Relaxed structures: Rb2Na2ZrS3Se

In Rb2Na2ZrS3Se, a fraction x of the Rb atoms was replaced by K. Every composition used one cell of 9 atoms with 2 of these sites, and the atoms and the lattice relaxed.

Rb2Na2ZrS3Se (P1), relaxed in LDA (GPAW):
9
Lattice="6.6416 -0.2188 0.9323 -0.1437 6.5462 -0.6557 0.9697 2.5307 6.5148" pbc="T T T"
Rb 0.312 5.684 0.181
Se 3.634 6.376 1.606
S 0.985 2.685 1.736
Na 2.095 4.663 3.333
Zr 2.135 1.389 3.368
Na 5.445 1.484 4.03
S 7.013 6.448 4.819
S 3.268 2.813 4.876
Rb 4.76 5.059 6.578

Rb2Na2ZrS3Se (P1), relaxed in vdW-DF3-opt1 (Quantum ESPRESSO):
9
Lattice="6.7506 -0.2181 0.9481 -0.143 6.664 -0.6567 0.9858 2.5881 6.637" pbc="T T T"
Rb 0.32 5.798 0.184
Se 3.687 6.511 1.664
S 1.003 2.728 1.778
Zr 2.17 1.421 3.434
Na 2.13 4.753 3.393
Na 5.533 1.515 4.107
S 7.14 6.58 4.918
S 3.32 2.87 4.954
Rb 4.842 5.155 6.705

KRbNa2ZrS3Se (Cm), relaxed in PBEsol (our DFT code) (doubtful: the cells may differ in a second way, such as a distortion that only some of them made, so their differences needn't come from the stated change):
{"group": "Cm", "cell": {"a": 9.518, "b": 9.943, "c": 7.911, "beta": 121.55}, "sites": [["K", "2a", 0.0259, 0, 0.076], ["Na", "4b", 0.4856, 0.2605, 0.5049], ["Rb", "2a", 0.473, 0, 0.8965], ["S", "2a", 0.3462, 0.5, 0.3049], ["S", "4b", 0.3228, 0.3023, 0.713], ["Se", "2a", 0.419, 0, 0.3052], ["Zr", "2a", 0.2306, 0.5, 0.5105]]}

KRbNa2ZrS3Se (Cm), relaxed in LDA (GPAW) (doubtful: the cells may differ in a second way, such as a distortion that only some of them made, so their differences needn't come from the stated change):
{"group": "Cm", "cell": {"a": 9.215, "b": 9.766, "c": 7.405, "beta": 117.96}, "sites": [["K", "2a", 0.0388, 0, 0.0663], ["Na", "4b", 0.483, 0.2654, 0.5015], ["Rb", "2a", 0.4935, 0, 0.8848], ["S", "2a", 0.3477, 0.5, 0.2974], ["S", "4b", 0.311, 0.3006, 0.7237], ["Se", "2a", 0.4186, 0, 0.314], ["Zr", "2a", 0.2251, 0.5, 0.5159]]}

KRbNa2ZrS3Se (Cm), relaxed in vdW-DF3-opt1 (Quantum ESPRESSO) (doubtful: the cells may differ in a second way, such as a distortion that only some of them made, so their differences needn't come from the stated change):
{"group": "Cm", "cell": {"a": 9.355, "b": 9.955, "c": 7.517, "beta": 117.95}, "sites": [["K", "2a", 0.0402, 0, 0.0667], ["Na", "4b", 0.4816, 0.2645, 0.4999], ["Rb", "2a", 0.4943, 0, 0.885], ["S", "2a", 0.3486, 0.5, 0.2995], ["S", "4b", 0.3098, 0.3018, 0.7236], ["Se", "2a", 0.4204, 0, 0.3142], ["Zr", "2a", 0.2252, 0.5, 0.5164]]}

K2Na2ZrS3Se (Cm), relaxed in LDA (GPAW) (doubtful: the cells may differ in a second way, such as a distortion that only some of them made, so their differences needn't come from the stated change):
{"group": "Cm", "cell": {"a": 9.635, "b": 9.451, "c": 7.902, "beta": 125.55}, "sites": [["K", "2a", 0.0235, 0, 0.0916], ["K", "2a", 0.4571, 0, 0.9054], ["Na", "4b", 0.4907, 0.2568, 0.5135], ["S", "2a", 0.3357, 0.5, 0.2937], ["S", "4b", 0.3342, 0.2935, 0.7131], ["Se", "2a", 0.4131, 0, 0.2824], ["Zr", "2a", 0.2324, 0.5, 0.5027]]}
